Relaxed structures: AgCr4AlS8

One point defect at a time was put into AgCr4AlS8: Cr vacancy; Al-on-Cr antisite; Ag interstitial. The perfect cell has 28 atoms. Its lattice was held, and the atoms relaxed.

AgCr4AlS8 (F-43m), spin-polarized, not the ground state, relaxed in r2SCAN:
{"group": "F-43m", "cell": {"a": 10.099}, "sites": [["Ag", "4a", 0, 0, 0], ["Al", "4d", 0.25, 0.25, 0.75], ["Cr", "16e", 0.1285, 0.1285, 0.3715], ["S", "16e", 0.1181, 0.1181, 0.6181], ["S", "16e", 0.1391, 0.1391, 0.1391]]}

AgCr4AlS8 (F-43m), spin-polarized, not the ground state, relaxed in PBEsol:
{"group": "F-43m", "cell": {"a": 9.966}, "sites": [["Ag", "4a", 0, 0, 0], ["Al", "4d", 0.25, 0.25, 0.75], ["Cr", "16e", 0.1282, 0.1282, 0.3718], ["S", "16e", 0.1165, 0.1165, 0.6165], ["S", "16e", 0.1392, 0.1392, 0.1392]]}

AgCr4AlS8 (F-43m), spin-polarized, not the ground state, relaxed in r2SCAN+rVV10:
{"group": "F-43m", "cell": {"a": 10.062}, "sites": [["Ag", "4a", 0, 0, 0], ["Al", "4d", 0.25, 0.25, 0.75], ["Cr", "16e", 0.1284, 0.1284, 0.3716], ["S", "16e", 0.1181, 0.1181, 0.6181], ["S", "16e", 0.1389, 0.1389, 0.1389]]}

A neutral Cr vacancy in AgCr4AlS8 (F-43m), 28-atom cell, spin-polarized, not the ground state, relaxed in r2SCAN:
27
Lattice="5.0495 0 5.0495 5.0495 0 -5.0495 0 10.0989 0" pbc="T T T"
S 3.867 3.881 -3.868
S 3.788 8.642 -3.584
S 6.45 3.64 -1.409
S 3.638 6.432 -1.411
Cr 6.34 1.25 -1.257
S 1.466 8.642 -1.262
Cr 3.754 8.794 -1.295
S 3.844 1.187 -1.206
S 1.182 3.881 -1.182
S 6.216 8.908 -1.212
Ag 5.069 5.075 0.02
S 6.242 1.242 1.192
S 1.161 6.211 1.161
S 3.837 8.908 1.166
Cr 3.793 1.25 1.29
Cr 1.292 3.747 1.292
Cr 8.773 6.379 1.285
S 1.416 1.397 1.416
S 3.64 3.64 1.401
S 6.499 6.355 1.45
Al 7.531 2.547 2.481
Al 2.45 7.676 2.45
S 3.651 1.416 3.651
Cr 3.745 3.775 3.745
Cr 6.334 6.379 3.723
S 3.827 6.288 3.827
Ag 5.037 10.087 5.037

A neutral Cr vacancy in AgCr4AlS8 (F-43m), 28-atom cell, spin-polarized, not the ground state, relaxed in PBEsol:
27
Lattice="4.9828 0 4.9828 4.9828 0 -4.9828 0 9.966 0" pbc="T T T"
S 3.842 3.85 -3.83
S 3.739 8.523 -3.533
S 6.37 3.583 -1.39
S 3.585 6.355 -1.397
Cr 3.699 8.685 -1.283
S 3.804 1.161 -1.179
Cr 6.252 1.224 -1.234
S 1.45 8.523 -1.244
S 6.121 8.808 -1.158
S 1.152 3.85 -1.14
Ag 4.986 4.995 0.003
S 1.124 6.11 1.124
S 3.825 8.808 1.138
S 6.142 1.215 1.16
Cr 3.749 1.224 1.27
Cr 1.278 3.696 1.278
Cr 8.641 6.312 1.261
S 1.407 1.378 1.407
S 3.592 3.583 1.387
S 6.419 6.226 1.437
Al 7.43 2.531 2.447
Al 2.404 7.587 2.404
S 3.603 1.398 3.603
Cr 3.702 3.73 3.702
Cr 6.243 6.312 3.658
S 3.783 6.198 3.783
Ag 4.98 9.954 4.98

A neutral Cr vacancy in AgCr4AlS8 (F-43m), 28-atom cell, spin-polarized, not the ground state, relaxed in r2SCAN+rVV10:
27
Lattice="5.031 0 5.031 5.031 0 -5.031 0 10.0621 0" pbc="T T T"
S 3.763 8.619 -3.576
S 6.424 3.627 -1.4
S 3.623 6.407 -1.408
S 1.455 8.619 -1.268
Cr 3.743 8.765 -1.288
S 3.833 1.183 -1.198
Cr 6.318 1.241 -1.247
S 6.197 8.87 -1.193
Ag 5.048 5.06 0.017
S 6.225 1.218 1.194
S 8.883 3.869 1.177
S 1.155 6.189 1.155
S 3.838 8.87 1.166
Cr 3.784 1.241 1.287
Cr 1.286 3.734 1.286
Cr 8.737 6.359 1.275
S 1.412 1.387 1.412
S 3.631 3.627 1.393
S 6.467 6.344 1.436
Al 2.441 7.648 2.441
Al 7.504 2.536 2.473
S 3.642 1.41 3.642
Cr 3.732 3.763 3.732
Cr 6.306 6.359 3.706
S 3.811 6.265 3.811
S 6.208 3.869 3.852
Ag 5.021 10.05 5.021

A neutral Al-on-Cr antisite in AgCr4AlS8 (F-43m), 28-atom cell, spin-polarized, not the ground state, relaxed in r2SCAN:
28
Lattice="5.0495 0 5.0495 5.0495 0 -5.0495 0 10.0989 0" pbc="T T T"
S 3.856 3.858 -3.857
S 3.661 8.703 -3.651
S 6.454 3.642 -1.406
S 3.641 6.458 -1.409
S 1.399 8.703 -1.389
Cr 6.346 1.299 -1.299
Cr 3.747 8.803 -1.302
S 3.855 1.195 -1.194
S 1.193 3.858 -1.193
S 6.243 8.905 -1.174
Ag 5.035 5.039 -0.015
S 6.243 1.173 1.193
S 1.193 6.244 1.193
S 3.876 8.905 1.194
Cr 3.75 1.299 1.297
Cr 1.298 3.752 1.298
Cr 8.797 6.351 1.296
Al 6.364 8.784 1.314
S 1.408 1.408 1.408
S 3.643 3.642 1.405
S 6.444 6.436 1.395
Al 7.574 2.525 2.524
Al 2.526 7.575 2.526
S 3.642 1.408 3.642
Cr 6.345 6.351 3.747
Cr 3.751 3.753 3.751
S 3.856 6.243 3.856
Ag 5.049 0.021 5.049

A neutral Al-on-Cr antisite in AgCr4AlS8 (F-43m), 28-atom cell, spin-polarized, not the ground state, relaxed in PBEsol:
28
Lattice="4.9828 0 4.9828 4.9828 0 -4.9828 0 9.966 0" pbc="T T T"
S 3.824 3.824 -3.822
Cr 3.705 6.26 -3.705
S 3.63 8.582 -3.598
Al 2.493 2.498 -2.489
S 6.37 3.594 -1.391
S 3.594 6.371 -1.389
S 1.385 8.582 -1.352
Cr 6.258 1.281 -1.28
Cr 1.278 6.26 -1.278
Cr 3.703 8.687 -1.28
S 3.819 1.164 -1.164
S 1.161 3.824 -1.159
S 6.142 8.806 -1.163
Ag 4.968 4.969 -0.015
S 6.142 1.166 1.159
S 1.161 6.14 1.161
S 3.82 8.806 1.159
Cr 3.703 1.281 1.275
Cr 1.277 3.706 1.277
Al 6.271 8.677 1.288
S 1.39 1.395 1.39
S 3.592 3.594 1.388
S 6.365 6.33 1.383
Al 2.49 7.469 2.49
S 3.592 1.393 3.592
Cr 3.705 3.709 3.705
S 3.821 6.145 3.821
Ag 4.981 0.027 4.981

A neutral Al-on-Cr antisite in AgCr4AlS8 (F-43m), 28-atom cell, spin-polarized, not the ground state, relaxed in r2SCAN+rVV10:
28
Lattice="5.031 0 5.031 5.031 0 -5.031 0 10.0621 0" pbc="T T T"
S 3.651 8.673 -3.639
S 6.428 3.631 -1.399
S 3.63 6.432 -1.401
S 1.392 8.673 -1.38
Cr 6.321 1.293 -1.293
Cr 3.735 8.772 -1.296
S 3.841 1.19 -1.19
S 6.22 8.873 -1.17
Ag 5.018 5.023 -0.013
S 6.219 1.17 1.188
S 8.874 3.845 1.187
S 1.188 6.22 1.188
S 3.861 8.873 1.189
Cr 3.738 1.293 1.29
Cr 1.292 3.739 1.292
Cr 8.767 6.326 1.29
Al 6.339 8.754 1.308
S 1.4 1.401 1.4
S 3.632 3.631 1.397
S 6.419 6.41 1.388
Al 7.545 2.516 2.514
Al 2.516 7.546 2.516
S 3.631 1.401 3.631
Cr 3.738 3.741 3.738
Cr 6.321 6.326 3.736
S 6.218 3.845 3.843
S 3.842 6.219 3.842
Ag 5.03 0.022 5.03

A neutral Ag interstitial in AgCr4AlS8 (F-43m), 28-atom cell, spin-polarized, not the ground state, relaxed in r2SCAN:
29
Lattice="5.0495 0 5.0495 5.0495 0 -5.0495 0 10.0989 0" pbc="T T T"
S 6.21 6.317 -3.862
Cr 6.303 3.866 -3.773
Al 7.565 7.608 -2.505
S 6.411 3.736 -1.431
S 3.581 6.513 -1.431
Cr 6.328 1.401 -1.337
Cr 8.749 3.817 -1.342
Cr 3.664 8.849 -1.337
S 3.799 1.274 -1.243
S 8.874 6.293 -1.197
S 6.193 8.975 -1.242
Ag 4.996 5.125 -0.039
Ag 9.06 1.053 0.854
Ag 0.932 9.197 0.854
S 6.193 1.297 1.158
Cr 3.738 1.381 1.226
S 8.831 3.932 1.188
Cr 6.254 8.868 1.226
S 3.799 8.952 1.158
Cr 8.739 6.383 1.276
S 1.384 1.517 1.368
S 3.601 3.735 1.366
S 6.391 6.514 1.366
S 8.608 8.732 1.368
Al 7.477 2.641 2.545
S 3.627 1.463 3.561
S 6.365 8.786 3.561
Cr 6.293 6.432 3.707
S 6.167 3.956 3.853

A neutral Ag interstitial in AgCr4AlS8 (F-43m), 28-atom cell, spin-polarized, not the ground state, relaxed in PBEsol:
29
Lattice="4.9828 0 4.9828 4.9828 0 -4.9828 0 9.966 0" pbc="T T T"
S 6.11 6.215 -3.829
Cr 6.211 3.809 -3.729
S 6.352 1.491 -3.613
Al 7.461 7.504 -2.465
S 6.323 3.684 -1.414
S 3.536 6.431 -1.414
Cr 6.237 1.378 -1.302
Cr 8.633 3.778 -1.323
Cr 3.623 8.736 -1.302
S 3.769 1.234 -1.205
S 8.778 6.193 -1.161
S 6.091 8.88 -1.205
Ag 4.929 5.057 -0.036
Ag 8.947 1.049 0.817
Ag 0.913 9.066 0.816
S 6.095 1.257 1.135
S 3.766 8.857 1.135
Cr 3.689 1.359 1.205
S 8.732 3.899 1.154
Cr 6.172 8.755 1.204
S 3.546 3.681 1.345
Cr 8.632 6.305 1.254
S 6.314 6.433 1.344
S 8.491 8.623 1.37
Al 7.382 2.611 2.518
S 3.571 1.457 3.496
S 6.29 8.657 3.495
Cr 6.21 6.336 3.66
S 6.065 3.921 3.822

A neutral Ag interstitial in AgCr4AlS8 (F-43m), 28-atom cell, spin-polarized, not the ground state, relaxed in r2SCAN+rVV10:
{"group": "C2", "cell": {"a": 10.062, "b": 10.062, "c": 10.062, "beta": 90.0}, "sites": [["Ag", "2b", 0, 0.499, 0.5], ["Ag", "4c", 0.0973, 0.9091, 0.9022], ["Al", "4c", 0.2453, 0.2424, 0.2542], ["Cr", "4c", 0.1239, 0.3736, 0.8708], ["Cr", "4c", 0.128, 0.1272, 0.6301], ["Cr", "4c", 0.1294, 0.8682, 0.3754], ["Cr", "4c", 0.1325, 0.6274, 0.1306], ["S", "4c", 0.116, 0.1128, 0.3848], ["S", "4c", 0.1181, 0.6178, 0.8811], ["S", "4c", 0.1186, 0.3805, 0.1211], ["S", "4c", 0.1202, 0.8769, 0.6182], ["S", "4c", 0.1342, 0.1423, 0.8641], ["S", "4c", 0.1376, 0.3595, 0.6374], ["S", "4c", 0.1402, 0.636, 0.3622], ["S", "4c", 0.1431, 0.8604, 0.1424]]}
